Relaxed structures: BaCaZr2O6

Shear strain was applied to BaCaZr2O6 between [001] and [010]. The strain is the decrease of the right angle between them, in hundredths of a radian. Indices refer to the conventional cell of the ordered crystal (Imm2). Only the atoms relaxed in the strained cells.

BaCaZr2O6 (Imm2), +1.5% shear strain between [001] and [010], relaxed in PBEsol (VASP):
{"group": "Cm", "cell": {"a": 9.929, "b": 5.852, "c": 5.804, "beta": 124.91}, "sites": [["Ba", "2a", 0.4991, 0.5, 0.4967], ["Ca", "2a", 0.0013, 0.5, 0.0276], ["O", "2a", 0.0006, 0, 0.944], ["O", "2a", 0.4994, 0, 0.6089], ["O", "4b", 0.2043, 0.2681, 0.4344], ["O", "4b", 0.2958, 0.2328, 0.0257], ["Zr", "2a", 0.2489, 0.5, 0.7508], ["Zr", "2a", 0.2506, 0, 0.252]]}

BaCaZr2O6 (Imm2), +3% shear strain between [001] and [010], relaxed in PBEsol (VASP):
{"group": "Cm", "cell": {"a": 9.858, "b": 5.852, "c": 5.804, "beta": 124.33}, "sites": [["Ba", "2a", 0.4982, 0.5, 0.4958], ["Ca", "2a", 0.0027, 0.5, 0.0288], ["O", "2a", 0.0013, 0, 0.9446], ["O", "2a", 0.4989, 0, 0.6085], ["O", "4b", 0.2043, 0.2685, 0.4346], ["O", "4b", 0.2958, 0.2334, 0.0256], ["Zr", "2a", 0.2487, 0.5, 0.7507], ["Zr", "2a", 0.2503, 0, 0.2514]]}

BaCaZr2O6 (Imm2), +4.5% shear strain between [001] and [010], relaxed in PBEsol (VASP):
{"group": "Cm", "cell": {"a": 9.787, "b": 5.852, "c": 5.805, "beta": 123.76}, "sites": [["Ba", "2a", 0.4973, 0.5, 0.4948], ["Ca", "2a", 0.004, 0.5, 0.0299], ["O", "2a", 0.0019, 0, 0.9452], ["O", "2a", 0.4983, 0, 0.6083], ["O", "4b", 0.2043, 0.269, 0.4347], ["O", "4b", 0.2958, 0.2339, 0.0255], ["Zr", "2a", 0.2484, 0.5, 0.7506], ["Zr", "2a", 0.25, 0, 0.2509]]}
